Relaxed structures: Li2ThTl2S4

One point defect at a time was put into Li2ThTl2S4: Tl vacancy; Tl interstitial. The perfect cell has 36 atoms. Its lattice was held, and the atoms relaxed.

Li2ThTl2S4 (C2/m), relaxed in r2SCAN:
{"group": "C2/m", "cell": {"a": 15.018, "b": 4.171, "c": 7.51, "beta": 110.9}, "sites": [["Li", "4i", 0.1845, 0.5, 0.9898], ["S", "4i", 0.0196, 0.5, 0.7689], ["S", "4i", 0.1989, 0, 0.1699], ["Th", "2a", 0, 0, 0], ["Tl", "4i", 0.1418, 0, 0.5668]]}

Li2ThTl2S4 (C2/m), relaxed in PBEsol:
{"group": "C2/m", "cell": {"a": 14.868, "b": 4.143, "c": 7.286, "beta": 111.17}, "sites": [["Li", "4i", 0.1839, 0.5, 0.99], ["S", "4i", 0.0181, 0.5, 0.7639], ["S", "4i", 0.1994, 0, 0.1743], ["Th", "2a", 0, 0, 0], ["Tl", "4i", 0.1405, 0, 0.5675]]}

A neutral Tl vacancy in Li2ThTl2S4 (C2/m), 36-atom cell, relaxed in r2SCAN:
35
Lattice="0 -8.3427 0 2.6846 4.1714 -7.0137 12.3332 -4.1714 7.0246" pbc="T T T"
Th 2.679 -4.171 -6.841
Tl 6.692 -2.115 -3.982
Tl 6.692 2.115 -3.982
Tl 3.227 0 -3.027
S 0.826 -6.332 -1.585
S 8.467 -4.171 -1.607
S 0.826 -2.011 -1.585
S 8.494 0 -1.588
S 5.054 -6.31 -1.232
S 12.472 -4.171 -1.216
S 5.054 -2.032 -1.232
S 12.5 0 -1.107
Li 2.833 -6.252 -0.221
Li 2.833 -2.091 -0.221
Li 4.724 -4.171 -0.124
Li 10.329 -8.343 0.016
Th 7.528 -6.258 0.012
Li 10.323 -4.171 -0.018
Th 7.528 -2.085 0.012
Li 4.783 -8.343 0.052
Li 12.223 -6.235 0.092
Li 12.223 -2.108 0.092
S 2.614 -8.343 1.108
S 2.557 -4.171 1.104
S 10.057 -6.246 1.247
S 10.057 -2.097 1.247
S 6.636 -8.343 1.649
S 6.556 -4.171 1.587
S 14.07 -6.184 1.673
S 14.07 -2.159 1.673
Tl 11.879 -8.343 3.099
Tl 11.706 -4.171 3.179
Tl 8.105 -10.428 3.978
Tl 8.105 -6.258 3.978
Th 12.326 -8.343 7

A neutral Tl vacancy in Li2ThTl2S4 (C2/m), 36-atom cell, relaxed in PBEsol:
35
Lattice="0 -8.2867 0 2.647 4.1434 -6.7884 12.2214 -4.1434 6.8222" pbc="T T T"
Th 2.637 -4.143 -6.606
Tl 6.677 -2.091 -3.86
Tl 6.677 2.091 -3.86
Tl 3.197 0 -2.92
S 0.796 -6.29 -1.564
S 8.367 -4.143 -1.577
S 0.796 -1.997 -1.564
S 8.393 0 -1.562
S 5.003 -6.274 -1.21
S 12.346 -4.143 -1.199
S 5.003 -2.013 -1.21
S 12.378 0 -1.086
Li 2.789 -6.214 -0.209
Li 2.789 -2.073 -0.209
Li 4.682 -4.143 -0.118
Li 10.215 -8.287 0.028
Th 7.452 -6.216 0.024
Li 10.21 -4.143 -0.001
Th 7.452 -2.071 0.024
Li 4.741 -8.287 0.07
Li 12.108 -6.192 0.101
Li 12.108 -2.094 0.101
S 2.58 -8.287 1.113
S 2.525 -4.143 1.11
S 9.954 -6.206 1.253
S 9.954 -2.081 1.253
S 6.585 -8.287 1.647
S 6.493 -4.143 1.582
S 13.929 -6.137 1.678
S 13.929 -2.15 1.678
Tl 11.755 -8.287 3.008
Tl 11.627 -4.143 3.085
Tl 8.018 -10.364 3.872
Tl 8.018 -6.21 3.872
Th 12.21 -8.287 6.796

A neutral Tl interstitial in Li2ThTl2S4 (C2/m), 36-atom cell, relaxed in r2SCAN:
37
Lattice="0 -8.3427 0 2.6846 4.1714 -7.0137 12.3332 -4.1714 7.0246" pbc="T T T"
Tl 6.735 2.086 -4.051
Tl 7.448 -2.086 -3.879
Tl 4.192 -2.086 -3.71
Tl 3.204 -4.792 -3.117
Tl 3.204 0.621 -3.117
S 0.866 -6.257 -1.688
S 0.839 -2.086 -1.737
S 8.41 -4.14 -1.584
S 8.41 -0.031 -1.584
S 12.442 -4.173 -1.281
S 12.442 0.001 -1.281
S 4.988 -6.257 -0.979
S 5.035 -2.086 -0.849
Li 2.748 -2.086 -0.236
Li 12.195 -6.257 -0.05
Li 10.317 -4.156 -0.088
Li 10.317 -0.016 -0.088
Li 2.765 -6.257 -0.015
Th 7.549 -6.257 0.004
Li 12.177 -2.086 -0.032
Th 7.547 -2.086 0.12
Li 4.728 -8.338 0.218
Li 4.728 -4.176 0.218
S 2.455 -8.396 1.097
S 2.455 -4.118 1.097
S 10.092 -6.257 1.161
S 10.105 -2.086 1.219
S 14.044 -6.257 1.489
S 14.014 -2.086 1.498
S 6.683 -8.297 1.729
S 6.683 -4.217 1.729
Tl 11.757 -8.316 2.967
Tl 11.757 -4.198 2.967
Tl 8.288 -6.257 3.923
Tl 8.052 -10.428 3.975
Th 12.287 -8.325 6.903
Th 12.287 -4.189 6.903

A neutral Tl interstitial in Li2ThTl2S4 (C2/m), 36-atom cell, relaxed in PBEsol (doubtful: this method may have relaxed the cell to another structure than the given one):
37
Lattice="0 -8.2867 0 2.647 4.1434 -6.7884 12.2214 -4.1434 6.8222" pbc="T T T"
Tl 6.723 2.072 -3.972
Tl 4.46 -2.072 -3.841
Tl 7.549 -2.072 -3.798
Tl 2.869 -4.458 -2.718
Tl 2.869 0.314 -2.718
S 0.741 -2.072 -1.686
S 0.752 -6.215 -1.63
S 8.376 -4.088 -1.612
S 8.376 -0.056 -1.612
S 4.918 -6.215 -1.186
S 12.325 -4.144 -1.175
S 12.325 0 -1.175
S 4.964 -2.072 -0.885
Li 2.699 -2.072 -0.285
Li 2.743 -6.215 -0.114
Th 7.485 -6.215 -0.126
Li 10.201 -4.123 -0.037
Th 14.796 -4.116 0.023
Li 10.201 -0.02 -0.037
Th 14.796 -0.027 0.023
Li 4.722 -8.251 0.133
Li 12.084 -6.215 0.053
Li 4.722 -4.179 0.133
Th 7.477 -2.072 0.074
Li 12.068 -2.072 0.086
S 2.486 -8.333 1.017
S 2.486 -4.097 1.017
S 9.94 -6.215 1.146
S 9.969 -2.072 1.255
S 6.651 -8.208 1.615
S 13.949 -6.215 1.625
S 6.651 -4.222 1.615
S 13.909 -2.072 1.654
Tl 11.595 -8.264 2.943
Tl 11.595 -4.167 2.943
Tl 8.262 -6.215 3.794
Tl 7.992 -10.358 3.859
